Relaxed structures: GeBiSbSe4

In GeBiSbSe4, every Bi atom was replaced by Sc, Ga or In. Each began in the structure of GeBiSbSe4, and the atoms and the lattice relaxed within its symmetry.

GeInSbSe4 (I-4m2), held on the lattice of GeBiSbSe4, relaxed in PBEsol (VASP):
{"group": "I-4m2", "cell": {"a": 5.713, "c": 11.175}, "sites": [["Ge", "2a", 0, 0, 0], ["In", "2d", 0, 0.5, 0.75], ["Sb", "2b", 0, 0, 0.5], ["Se", "4e", 0, 0, 0.2461], ["Se", "4f", 0, 0.5, 0.5076]]}
